Relaxed structures: Ac2HfN2S2

A uniaxial stress strained Ac2HfN2S2 along [001]. Positive strain is tensile. Indices refer to the conventional cell of the ordered crystal (I4/mmm). The atoms and the rest of the lattice relaxed, so that the only stress is the imposed one.

Ac2HfN2S2 (I4/mmm), relaxed in PBEsol (VASP):
{"group": "I4/mmm", "cell": {"a": 4.282, "c": 14.932}, "sites": [["Ac", "4e", 0, 0, 0.3799], ["Hf", "2a", 0, 0, 0], ["N", "4c", 0, 0.5, 0], ["S", "4e", 0, 0, 0.1747]]}

Ac2HfN2S2 (I4/mmm), relaxed in r2SCAN (VASP):
{"group": "I4/mmm", "cell": {"a": 4.312, "c": 15.174}, "sites": [["Ac", "4e", 0, 0, 0.3801], ["Hf", "2a", 0, 0, 0], ["N", "4c", 0, 0.5, 0], ["S", "4e", 0, 0, 0.1735]]}

Ac2HfN2S2 (I4/mmm), -1.5% uniaxial strain along [001], relaxed in HSE06 (VASP):
{"group": "I4/mmm", "cell": {"a": 4.304, "c": 14.895}, "sites": [["Ac", "4e", 0, 0, 0.3798], ["Hf", "2a", 0, 0, 0], ["N", "4c", 0, 0.5, 0], ["S", "4e", 0, 0, 0.1747]]}

Ac2HfN2S2 (I4/mmm), -1.5% uniaxial strain along [001], relaxed in PBEsol (VASP):
{"group": "I4/mmm", "cell": {"a": 4.29, "c": 14.708}, "sites": [["Ac", "4e", 0, 0, 0.3795], ["Hf", "2a", 0, 0, 0], ["N", "4c", 0, 0.5, 0], ["S", "4e", 0, 0, 0.1756]]}

Ac2HfN2S2 (I4/mmm), -1.5% uniaxial strain along [001], relaxed in r2SCAN (VASP):
{"group": "I4/mmm", "cell": {"a": 4.32, "c": 14.947}, "sites": [["Ac", "4e", 0, 0, 0.3796], ["Hf", "2a", 0, 0, 0], ["N", "4c", 0, 0.5, 0], ["S", "4e", 0, 0, 0.1745]]}

Ac2HfN2S2 (I4/mmm), +1.5% uniaxial strain along [001], relaxed in HSE06 (VASP):
{"group": "I4/mmm", "cell": {"a": 4.288, "c": 15.349}, "sites": [["Ac", "4e", 0, 0, 0.3811], ["Hf", "2a", 0, 0, 0], ["N", "4c", 0, 0.5, 0], ["S", "4e", 0, 0, 0.1725]]}

Ac2HfN2S2 (I4/mmm), +1.5% uniaxial strain along [001], relaxed in PBEsol (VASP):
{"group": "I4/mmm", "cell": {"a": 4.274, "c": 15.156}, "sites": [["Ac", "4e", 0, 0, 0.3805], ["Hf", "2a", 0, 0, 0], ["N", "4c", 0, 0.5, 0], ["S", "4e", 0, 0, 0.1736]]}

Ac2HfN2S2 (I4/mmm), +1.5% uniaxial strain along [001], relaxed in r2SCAN (VASP):
{"group": "I4/mmm", "cell": {"a": 4.304, "c": 15.402}, "sites": [["Ac", "4e", 0, 0, 0.3808], ["Hf", "2a", 0, 0, 0], ["N", "4c", 0, 0.5, 0], ["S", "4e", 0, 0, 0.1724]]}

Ac2HfN2S2 (I4/mmm), +3% uniaxial strain along [001], relaxed in HSE06 (VASP):
{"group": "I4/mmm", "cell": {"a": 4.282, "c": 15.576}, "sites": [["Ac", "4e", 0, 0, 0.3821], ["Hf", "2a", 0, 0, 0], ["N", "4c", 0, 0.5, 0], ["S", "4e", 0, 0, 0.171]]}

Ac2HfN2S2 (I4/mmm), +3% uniaxial strain along [001], relaxed in PBEsol (VASP):
{"group": "I4/mmm", "cell": {"a": 4.267, "c": 15.38}, "sites": [["Ac", "4e", 0, 0, 0.3813], ["Hf", "2a", 0, 0, 0], ["N", "4c", 0, 0.5, 0], ["S", "4e", 0, 0, 0.1723]]}

Ac2HfN2S2 (I4/mmm), +3% uniaxial strain along [001], relaxed in r2SCAN (VASP):
{"group": "I4/mmm", "cell": {"a": 4.297, "c": 15.63}, "sites": [["Ac", "4e", 0, 0, 0.3818], ["Hf", "2a", 0, 0, 0], ["N", "4c", 0, 0.5, 0], ["S", "4e", 0, 0, 0.171]]}

Ac2HfN2S2 (I4/mmm), +3% uniaxial strain along [001], other dimensions held, relaxed in HSE06 (VASP):
{"group": "I4/mmm", "cell": {"a": 4.296, "c": 15.576}, "sites": [["Ac", "4e", 0, 0, 0.3822], ["Hf", "2a", 0, 0, 0], ["N", "4c", 0, 0.5, 0], ["S", "4e", 0, 0, 0.1709]]}

Ac2HfN2S2 (I4/mmm), +3% uniaxial strain along [001], other dimensions held, relaxed in PBEsol (VASP):
{"group": "I4/mmm", "cell": {"a": 4.282, "c": 15.38}, "sites": [["Ac", "4e", 0, 0, 0.3814], ["Hf", "2a", 0, 0, 0], ["N", "4c", 0, 0.5, 0], ["S", "4e", 0, 0, 0.1722]]}

Ac2HfN2S2 (I4/mmm), +3% uniaxial strain along [001], other dimensions held, relaxed in r2SCAN (VASP):
{"group": "I4/mmm", "cell": {"a": 4.312, "c": 15.63}, "sites": [["Ac", "4e", 0, 0, 0.3819], ["Hf", "2a", 0, 0, 0], ["N", "4c", 0, 0.5, 0], ["S", "4e", 0, 0, 0.1709]]}
